Relaxed structures: GeBi2Sb2Te7

The amount of Pb in GeBi2Sb2Te7 was varied, by putting it in place of one Sb atom (site 2 of 2) in cells of 36 and 24 atoms. In each cell the atoms and the lattice relaxed.

Pb substituting for Sb (site 2 of 2) in GeBi2Sb2Te7 (P3m1), 16.7% Pb, relaxed in rev-vdW-DF2 (VASP) (doubtful):
{"group": "P31m", "cell": {"a": 7.516, "c": 23.831}, "sites": [["Bi", "1a", 0, 0, 0.9164], ["Bi", "2b", "1/3", "2/3", 0.915], ["Bi", "3c", 0, 0.6674, 0.3427], ["Ge", "3c", 0, 0.3329, 0.502], ["Pb", "1a", 0, 0, 0.6563], ["Sb", "2b", "1/3", "2/3", 0.6585], ["Sb", "3c", 0, 0.6669, 0.0861], ["Te", "1a", 0, 0, 0.1579], ["Te", "1a", 0, 0, 0.429], ["Te", "2b", "1/3", "2/3", 0.1578], ["Te", "2b", "1/3", "2/3", 0.4298], ["Te", "3c", 0, 0.3335, 0.267], ["Te", "3c", 0, 0.3348, 0.003], ["Te", "3c", 0, 0.3477, 0.7296], ["Te", "3c", 0, 0.6614, 0.5689], ["Te", "3c", 0, 0.6709, 0.8402]]}

Pb substituting for Sb (site 2 of 2) in GeBi2Sb2Te7 (P3m1), 25% Pb, relaxed in rev-vdW-DF2 (VASP) (doubtful):
24
Lattice="2.1653 -3.7504 0 2.1653 3.7504 0 0 0 48.0972" pbc="T T T"
Bi 2.165 -1.25 2.019
Te 2.165 1.25 3.794
Te 0 0 6.369
Pb 2.165 -1.25 8.125
Te 2.165 1.25 10.476
Ge 0 0 11.998
Te 2.165 -1.25 13.84
Bi 2.165 1.25 15.852
Te 0 0 17.686
Te 2.165 -1.25 20.311
Sb 2.165 1.25 22.015
Te 0 0 24.026
Bi 2.165 -1.25 26.087
Te 2.165 1.25 27.889
Te 0 0 30.636
Sb 2.165 -1.25 32.336
Te 2.165 1.25 34.346
Ge 0 0 36.011
Te 2.165 -1.25 37.689
Bi 2.165 1.25 39.806
Te 0 0 41.586
Te 2.165 -1.25 44.308
Sb 2.165 1.25 46.031
Te 0 0 47.979
